Crystal record: Ba3Pd2Ge4 (C2/m)

The starting structure is a calculated one from the Alexandria database (agm005655706).

The geometry is from r2SCAN (our DFT code, 500 eV cutoff) under symmetry constraints. Single-point runs followed with the hybrid HSE06 (our DFT code). Values from PBEsol (our DFT code) and the machine-learned potential MACE-MPA-0 follow a separate relaxation.

Computing times, on virtual CPUs of a shared AMD EPYC server
Method | k-points | One run
r2SCAN (our DFT code) | 8×8×4 | 2.2 min on 4 CPUs
r2SCAN (VASP) | 8×8×4 | not given
PBEsol (our DFT code) | 8×8×4 | 1.8 min on 1 CPU
HSE06 (our DFT code) | 8×8×4 | 62 s on 12 CPUs
HSE12s (our DFT code) | 8×8×4 | 63 s on 12 CPUs
MACE-MPA-0 | n/a | under 1 s on 1 CPU
One run is the wall time to compute the 9-atom cell from scratch, at fixed geometry with those k-points, plus any analysis of its bands, orbitals and charges, which differs between methods.

HSE06 tends to make a metal's bands too wide and its moments too large, so a GGA is often nearer to measurement. The density of states is a broadened average over interpolated bands, and can be 20% or more from the value at the Fermi level itself.

Property | Method and value
Formation energy (eV/atom) | r2SCAN gives −0.728, PBEsol gives −0.680, MACE-MPA-0 gives −0.657
Volume per atom (Å³) | r2SCAN gives 27.18, PBEsol gives 26.17, MACE-MPA-0 gives 27.93
Bulk modulus (GPa) | PBEsol gives 54, MACE-MPA-0 gives 45
Density of states at E_F (states/eV per atom) | r2SCAN gives 0.49, HSE06 gives 0.40, PBEsol gives 0.50
Shear modulus (GPa) | PBEsol gives 26, MACE-MPA-0 gives 21
Debye temperature from elasticity (K) | PBEsol gives 225, MACE-MPA-0 gives 205
Highest phonon at Γ (cm⁻¹) | PBEsol gives 231, MACE-MPA-0 gives 181

It has no band gap in r2SCAN. It has none in HSE06 or HSE12s either.

At 0 K, PBEsol finds no imaginary vibration at the zone centre.

The crystal is monoclinic (C2/m). Its primitive cell in extended XYZ format, in Å:
9
Lattice="6.3398 -2.1135 0.0305 6.3398 2.1135 0.0305 -0.8827 0 9.1236" pbc="T T T"
Ge 0.282 0 3.532
Ge 11.514 0 5.653
Ge 2.69 0 8.542
Ge 9.106 0 0.643
Pd 4.349 0 6.617
Pd 7.448 0 2.568
Ba 0 0 0
Ba 3.858 0 3.084
Ba 7.938 0 6.101